Relaxed structures: HfN

In HfN, every Hf atom was replaced by Ti, Nb or In. Each began in the structure of HfN, and the atoms and the lattice relaxed within its symmetry.

NbN (Fm-3m), held on the lattice of HfN, relaxed in PBEsol (VASP):
{"group": "Fm-3m", "cell": {"a": 4.49}, "sites": [["N", "4a", 0, 0, 0], ["Nb", "4b", 0, 0, 0.5]]}
